Relaxed structures: SrCuO6I

One point defect at a time was put into SrCuO6I: O interstitial; I interstitial; H interstitial. The perfect cell has 27 atoms. Its lattice was held, and the atoms relaxed.

SrCuO6I (P312), spin-polarized, relaxed in r2SCAN+D3(BJ)-ATM:
{"group": "P312", "cell": {"a": 5.11, "c": 5.375}, "sites": [["Cu", "1d", "1/3", "2/3", 0.5], ["I", "1f", "2/3", "1/3", 0.5], ["O", "6l", 0.3842, 0.0148, 0.6999], ["Sr", "1a", 0, 0, 0]]}

A neutral O interstitial in SrCuO6I (P312), 27-atom cell, spin-polarized, relaxed in HSE06:
28
Lattice="5.1037 0 5.4099 -2.5518 4.4199 5.4099 -2.5518 -4.4199 5.4099" pbc="T T T"
O -0.859 -1.597 3.653
O -1.056 1.575 3.727
O 1.94 0.078 3.76
Sr 0.001 0.016 5.392
Sr 4.858 0.039 5.432
O -1.355 -2.956 6.85
O -1.592 2.818 6.933
O 0.938 -1.718 6.996
O -1.978 0.123 7.04
O 3.081 0.056 7.014
O 0.979 1.631 7.065
Cu -2.576 -1.608 7.939
I -2.505 1.625 7.957
I 0.02 -2.956 8.062
Cu 2.519 -1.462 8.095
I 2.522 1.459 8.11
Cu 0.051 2.98 8.122
O -0.954 -1.717 9.039
O -1.059 1.646 9.117
O 1.497 -2.699 9.205
O 1.875 0.052 9.159
O -3.422 0.219 9.239
O 1.629 2.683 9.215
O -2.762 -0.111 10.303
Sr -0.052 -0.063 10.742
O 0.847 -1.745 12.405
O 1.011 1.656 12.409
O -1.677 0.037 12.619

A neutral O interstitial in SrCuO6I (P312), 27-atom cell, spin-polarized, relaxed in PBEsol:
28
Lattice="5.1306 0 5.3652 -2.5653 4.4432 5.3652 -2.5653 -4.4432 5.3652" pbc="T T T"
O -0.899 -1.678 3.681
O -1.015 1.6 3.682
O 1.925 0.078 3.768
Sr -0.003 -0.005 5.334
Sr 4.994 0.059 5.36
O -1.472 -2.879 6.873
O 0.918 -1.714 6.931
O 3.127 0.049 6.918
O -1.971 0.077 6.884
O -1.614 2.811 6.862
O 0.99 1.654 6.955
Cu -2.584 -1.546 7.908
I -2.535 1.579 7.888
I 0.003 -2.952 8.036
Cu 2.54 -1.473 8.025
I 2.543 1.47 8.019
Cu 0.03 2.991 8.052
O -0.98 -1.689 9.036
O -1.036 1.64 9.045
O -3.33 -0.015 9.061
O 1.907 0.062 9.108
O 1.654 2.716 9.141
O 1.498 -2.691 9.178
O -2.784 -0.055 10.299
Sr -0.112 -0.018 10.66
O 0.879 -1.728 12.269
O 0.993 1.662 12.258
O -1.734 0.058 12.507

A neutral O interstitial in SrCuO6I (P312), 27-atom cell, spin-polarized, relaxed in r2SCAN:
28
Lattice="5.1192 0 5.4018 -2.5596 4.4333 5.4018 -2.5596 -4.4333 5.4018" pbc="T T T"
O -0.891 -1.685 3.696
O -1.024 1.596 3.702
O 1.926 0.079 3.78
Sr -0.002 -0.002 5.37
Sr 4.986 0.057 5.389
O -1.469 -2.876 6.944
O -1.621 2.803 6.927
O 0.911 -1.713 6.993
O -1.967 0.088 6.954
O 3.126 0.052 6.984
O 0.997 1.65 7.012
I -2.529 1.576 7.946
Cu -2.58 -1.538 7.978
I 0.002 -2.947 8.091
Cu 2.533 -1.471 8.079
I 2.538 1.466 8.073
Cu 0.032 2.984 8.1
O -0.966 -1.693 9.089
O -3.321 0.005 9.098
O -1.039 1.631 9.084
O 1.495 -2.694 9.218
O 1.901 0.064 9.151
O 1.649 2.703 9.185
O -2.78 -0.042 10.355
Sr -0.113 -0.02 10.736
O 0.876 -1.728 12.371
O 0.999 1.651 12.364
O -1.742 0.064 12.595

A neutral O interstitial in SrCuO6I (P312), 27-atom cell, spin-polarized, relaxed in r2SCAN+D3(BJ)-ATM:
28
Lattice="5.1102 0 5.3751 -2.5551 4.4256 5.3751 -2.5551 -4.4256 5.3751" pbc="T T T"
O -0.891 -1.683 3.683
O -1.021 1.595 3.687
O 1.923 0.079 3.767
Sr -0.003 -0.003 5.344
Sr 4.978 0.056 5.361
O -1.466 -2.87 6.904
O -1.965 0.087 6.912
O 3.119 0.051 6.944
O -1.616 2.8 6.889
O 0.911 -1.71 6.953
O 0.993 1.647 6.973
Cu -2.575 -1.536 7.935
I -2.525 1.572 7.906
Cu 2.529 -1.468 8.039
I 2.534 1.464 8.033
I 0.002 -2.941 8.052
Cu 0.031 2.979 8.061
O -0.967 -1.688 9.047
O -1.037 1.628 9.044
O -3.318 0.004 9.052
O 1.899 0.063 9.112
O 1.644 2.697 9.147
O 1.492 -2.685 9.18
O -2.773 -0.046 10.309
Sr -0.109 -0.019 10.683
O 0.874 -1.725 12.303
O 0.996 1.65 12.296
O -1.733 0.063 12.535

A neutral I interstitial in SrCuO6I (P312), 27-atom cell, spin-polarized, relaxed in HSE06:
28
Lattice="5.1037 0 5.4099 -2.5518 4.4199 5.4099 -2.5518 -4.4199 5.4099" pbc="T T T"
O -0.966 1.732 3.59
O -1.003 -1.824 3.803
O 1.816 0.015 3.903
Sr -0.452 -0.077 5.238
Sr -2.195 4.128 5.445
O 1.123 -1.601 6.573
O -1.468 -2.573 6.731
O 3.297 0.311 6.857
O -1.96 0.144 6.973
I 0.204 -2.988 7.301
O 0.869 1.371 7.276
O -1.615 2.744 7.256
Cu -2.532 -1.395 7.952
Cu 2.683 -1.408 7.976
I -2.597 1.439 8.148
I 2.536 1.519 8.087
Cu -0.013 2.825 8.306
O -3.437 -0.002 8.918
O 2.196 0.042 9.169
O -0.615 -1.607 9.278
O -1.236 1.414 9.332
O 1.652 2.661 9.273
O 1.551 -2.953 9.861
I -0.15 -2.991 10.402
Sr 0.308 0.325 10.654
O -2.105 0.05 11.598
O 0.461 -1.585 12.256
O 1.097 1.76 12.357

A neutral I interstitial in SrCuO6I (P312), 27-atom cell, spin-polarized, relaxed in PBEsol:
28
Lattice="5.1306 0 5.3652 -2.5653 4.4432 5.3652 -2.5653 -4.4432 5.3652" pbc="T T T"
O -0.939 1.755 3.594
O -1.08 -1.865 3.766
O 1.812 -0.001 3.828
Sr -0.422 -0.129 5.169
Sr -2.189 4.198 5.41
O 1.143 -1.578 6.536
O -1.486 -2.571 6.671
O 3.324 0.296 6.798
O -1.933 0.127 6.899
O 0.858 1.372 7.237
O -1.587 2.763 7.17
I 0.211 -3.005 7.286
Cu -2.527 -1.407 7.876
Cu 2.664 -1.445 7.885
I -2.607 1.449 8.059
I 2.559 1.521 8.059
Cu 0 2.851 8.246
O -3.468 -0.031 8.809
O 2.229 0.012 9.141
O -0.639 -1.598 9.201
O 1.65 2.692 9.239
O -1.279 1.483 9.309
O 1.56 -2.97 9.758
I -0.155 -3.007 10.358
Sr 0.273 0.316 10.547
O -2.124 0.049 11.494
O 0.466 -1.596 12.128
O 1.123 1.802 12.181

A neutral I interstitial in SrCuO6I (P312), 27-atom cell, spin-polarized, relaxed in r2SCAN:
28
Lattice="5.1192 0 5.4018 -2.5596 4.4333 5.4018 -2.5596 -4.4333 5.4018" pbc="T T T"
O -0.953 1.745 3.602
O -1.028 -1.841 3.804
O 1.821 -0.002 3.902
Sr -0.435 -0.089 5.236
Sr -2.217 4.15 5.445
O 1.148 -1.611 6.55
O -1.476 -2.574 6.709
O 3.308 0.311 6.844
O -1.969 0.139 6.953
O -1.597 2.757 7.249
I 0.214 -3.02 7.27
O 0.86 1.362 7.287
Cu -2.533 -1.401 7.938
Cu 2.678 -1.426 7.962
I -2.603 1.445 8.135
I 2.548 1.52 8.094
Cu -0.007 2.835 8.312
O -3.465 -0.009 8.889
O -0.628 -1.594 9.229
O 2.223 0.023 9.177
O -1.25 1.428 9.339
O 1.643 2.654 9.297
O 1.557 -2.933 9.838
I -0.159 -2.979 10.383
Sr 0.318 0.324 10.635
O -2.127 0.033 11.529
O 0.451 -1.569 12.259
O 1.118 1.799 12.31

A neutral I interstitial in SrCuO6I (P312), 27-atom cell, spin-polarized, relaxed in r2SCAN+D3(BJ)-ATM:
28
Lattice="5.1102 0 5.3751 -2.5551 4.4256 5.3751 -2.5551 -4.4256 5.3751" pbc="T T T"
O -0.948 1.744 3.591
O -1.028 -1.839 3.792
O 1.82 0.002 3.875
Sr -0.426 -0.086 5.214
Sr -2.219 4.146 5.42
O 1.152 -1.612 6.505
O -1.471 -2.572 6.669
O 3.302 0.312 6.809
O -1.971 0.139 6.91
I 0.219 -3.02 7.228
O -1.592 2.751 7.21
O 0.857 1.349 7.258
Cu -2.526 -1.399 7.897
Cu 2.668 -1.427 7.928
I -2.6 1.443 8.095
I 2.544 1.515 8.061
Cu -0.007 2.83 8.272
O -3.466 -0.011 8.842
O 2.227 0.021 9.144
O -0.626 -1.583 9.172
O -1.249 1.423 9.297
O 1.638 2.648 9.261
O 1.555 -2.915 9.79
I -0.162 -2.966 10.332
Sr 0.321 0.323 10.584
O -2.124 0.019 11.467
O 0.444 -1.564 12.2
O 1.116 1.803 12.244

A neutral H interstitial in SrCuO6I (P312), 27-atom cell, spin-polarized, relaxed in HSE06:
28
Lattice="5.1037 0 5.4099 -2.5518 4.4199 5.4099 -2.5518 -4.4199 5.4099" pbc="T T T"
O -1.039 1.746 3.696
O -0.887 -1.572 3.784
O 1.984 0.117 3.804
Sr -0.099 0.085 5.403
Sr -2.497 -4.344 5.457
O 3.16 0.112 7.025
O 0.893 -1.594 7.13
O -1.915 0.196 7.081
O 0.923 1.603 7.093
O -1.638 2.83 7.091
O -1.461 -2.665 7.189
I 0.092 -2.947 8.123
Cu 2.576 -1.376 8.137
Cu -2.602 -1.31 8.105
I 2.543 1.551 8.057
Cu 0.013 2.99 8.122
I -2.541 1.582 8.152
O 1.655 -2.829 9.126
O -3.186 0.215 9.218
O 1.959 0.152 9.186
O -1.017 1.746 9.225
O 1.658 2.794 9.152
O -0.666 -1.751 9.522
H -0.456 -2.215 10.353
Sr 0.118 0.291 10.854
O 0.714 -1.711 12.242
O -1.898 0.109 12.42
O 1.061 1.775 12.471

A neutral H interstitial in SrCuO6I (P312), 27-atom cell, spin-polarized, relaxed in PBEsol:
28
Lattice="5.1306 0 5.3652 -2.5653 4.4432 5.3652 -2.5653 -4.4432 5.3652" pbc="T T T"
O -1.005 1.742 3.74
O -0.893 -1.618 3.809
O 1.976 0.157 3.826
Sr -2.515 -4.382 5.402
Sr -0.076 0.018 5.389
O 1.065 1.696 6.861
O -1.909 0.15 7.021
O 3.247 0.111 6.962
O -1.626 2.823 7.006
O -1.485 -2.683 7.075
O 0.897 -1.58 7.062
I 2.602 1.563 7.985
Cu 0.026 2.988 8.035
I 0.084 -2.958 8.056
Cu 2.598 -1.386 8.079
Cu -2.593 -1.35 8.067
I -2.54 1.575 8.098
O 1.634 -2.798 9.112
O 1.956 0.165 9.106
O 1.678 2.813 9.072
O -3.201 0.166 9.16
O -0.997 1.724 9.174
O -0.787 -1.655 9.389
H -0.926 -2.199 10.209
Sr 0.143 0.246 10.777
O 0.907 -1.671 12.214
O -1.895 0.128 12.289
O 1.07 1.77 12.359

A neutral H interstitial in SrCuO6I (P312), 27-atom cell, spin-polarized, relaxed in r2SCAN:
28
Lattice="5.1192 0 5.4018 -2.5596 4.4333 5.4018 -2.5596 -4.4333 5.4018" pbc="T T T"
O -1.023 1.758 3.7
O -0.893 -1.585 3.795
O 1.983 0.115 3.806
Sr -0.092 0.084 5.393
Sr -2.505 -4.353 5.451
O 3.176 0.111 7.004
O 0.889 -1.587 7.111
O -1.918 0.181 7.066
O 0.939 1.617 7.063
O -1.638 2.833 7.067
O -1.479 -2.667 7.165
I 2.561 1.558 8.046
I 0.085 -2.953 8.107
Cu 2.581 -1.381 8.125
Cu -2.612 -1.313 8.09
I -2.547 1.585 8.141
Cu 0.017 2.999 8.109
O 1.656 -2.836 9.12
O 1.672 2.811 9.146
O -3.194 0.2 9.209
O 1.976 0.155 9.188
O -1.017 1.748 9.223
O -0.696 -1.749 9.518
H -0.498 -2.225 10.35
Sr 0.119 0.283 10.836
O 0.746 -1.714 12.22
O -1.911 0.112 12.382
O 1.064 1.779 12.443

A neutral H interstitial in SrCuO6I (P312), 27-atom cell, spin-polarized, relaxed in r2SCAN+D3(BJ)-ATM:
28
Lattice="5.1102 0 5.3751 -2.5551 4.4256 5.3751 -2.5551 -4.4256 5.3751" pbc="T T T"
O -1.018 1.754 3.688
O -0.893 -1.584 3.782
O 1.979 0.114 3.792
Sr -2.501 -4.344 5.425
Sr -0.089 0.083 5.366
O 3.171 0.11 6.965
O -1.914 0.18 7.027
O 0.94 1.617 7.022
O -1.633 2.828 7.028
O -1.478 -2.663 7.121
O 0.888 -1.583 7.07
Cu -2.606 -1.312 8.049
I 2.559 1.555 8.007
I 0.083 -2.947 8.065
Cu 2.577 -1.379 8.085
I -2.542 1.582 8.101
Cu 0.018 2.995 8.069
O 1.652 -2.829 9.079
O 1.973 0.154 9.148
O 1.671 2.808 9.106
O -3.187 0.198 9.169
O -1.014 1.747 9.183
O -0.702 -1.745 9.472
H -0.512 -2.221 10.306
Sr 0.119 0.279 10.782
O 0.751 -1.71 12.156
O -1.907 0.111 12.316
O 1.062 1.777 12.377
